Crystal record: TiNbCuMo (F-43m)

This crystal was built from TiNbWMo (F-43m; itself made from TiWMo2 by substitution) by replacing W by Cu.

How was it computed?
GPAW relaxed the cell in PBEsol, with GPAW's PBE PAW data sets, plane waves to 550 eV, Gaussian smearing of 0.1 eV. A copy was also relaxed with the machine-learned potential PET-OMat-S and PBE (VASP).

Computing times, on virtual CPUs of a shared server
Method | k-points | One run
PBEsol (GPAW) | 11×11×11 | 53 s on 2 CPUs
PBE (VASP) | 11×11×11 | not given
PET-OMat-S | n/a | 1.2 s on 1 CPU
One run is the wall time to compute the 4-atom cell from scratch, at fixed geometry with those k-points, plus any analysis of its bands, orbitals and charges, which differs between methods.

A machine-learned potential finds that this structure, once disturbed, distorts and gains at least 144 meV per atom. The density of states is a broadened average over interpolated bands, and can be 20% or more from the value at the Fermi level itself. The Fermi velocity is from interpolated bands, which at times puts it 10 to 20% too low.

Where are the atoms?
The crystal is cubic (F-43m). Its primitive cell in POSCAR format:
TiNbCuMo
1.0
0 3.1061 3.1061
3.1061 0 3.1061
3.1061 3.1061 0
Ti Nb Mo Cu
1 1 1 1
Direct
0.5 0.5 0.5
0.75 0.75 0.75
0.25 0.25 0.25
0 0 0

What is known of its stability?
At 0 K, PET-OMat-S finds it unstable against strain. In PBEsol it is unstable against its elements.

What does the calculation predict?
Method | Formation energy (eV/atom) | Volume per atom (Å³) | Density of states at E_F (states/eV per atom) | Mean Fermi velocity (10⁵ m/s)
PBEsol | 0.239 | 14.98 | 1.25 | 2.7
PET-OMat-S | 0.237 | 15.53 | n/a | n/a
PBE | n/a | 15.56 | 1.28 | 2.6

It has no band gap in PBEsol, and the states at the Fermi level are mainly Mo d, Ti d and Nb d.